Trigonal CeY from first principles

The starting structure is that of Ce (Fm-3m), with 1/2 of the Ce replaced by Y in one ordered arrangement.

The geometry is from PBE (GPAW, 500 eV cutoff) under symmetry constraints. Single-point runs followed with r2SCAN (VASP) and PBEsol (VASP). Values from the machine-learned potential PET-OMat-S follow a separate relaxation.

Computing times, on virtual CPUs of a shared server
Method | k-points | One run
PBE (GPAW) | 13×13×13 | 1.9 min on 6 CPUs
PBEsol (VASP) | 13×13×13 | not given
r2SCAN (VASP) | 13×13×13 | not given
PET-OMat-S | n/a | under 1 s on 1 CPU
One run is the wall time to compute the 2-atom cell from scratch, at fixed geometry with those k-points, plus any analysis of its bands, orbitals and charges, which differs between methods.

The density of states is a broadened average over interpolated bands, and can be 20% or more from the value at the Fermi level itself. The Fermi velocity is from interpolated bands, which at times puts it 10 to 20% too low. Bulk CeY was computed with parallel spins. At its relaxed geometry under PBE, the lower of two antiparallel starts ends within 15 meV per magnetic atom, so the true order is left open.

The crystal is trigonal (R-3m). Its primitive cell in fractional coordinates:
a, b, c = 3.511, 3.511, 6.124 Å; α, β, γ = 106.66°, 90°, 60°
Y 0 0 0
Ce 0.5 0 0.5

At 0 K, PET-OMat-S finds no imaginary vibration in a supercell of 64 atoms. In PBE it is unstable against its elements.

Property | PBE | PET-OMat-S | r2SCAN | PBEsol
Formation energy (eV/atom) | 0.100 | 0.089 | n/a | n/a
Spin moment per atom (μB) | 0.41 | n/a | 0.66 | 0.42
Volume per atom (Å³) | 30.85 | 30.94 | n/a | n/a
Bulk modulus (GPa) | n/a | 33 | n/a | n/a
Density of states at E_F (states/eV per atom) | 3.64 | n/a | 2.02 | 3.08
Mean Fermi velocity (10⁵ m/s) | 1.4 | n/a | 2.2 | 1.6

It has no band gap in PBE, and the states at the Fermi level are mainly Ce f. In VASP, PBE gives a density of states at E_F of 2.92 states/eV per atom.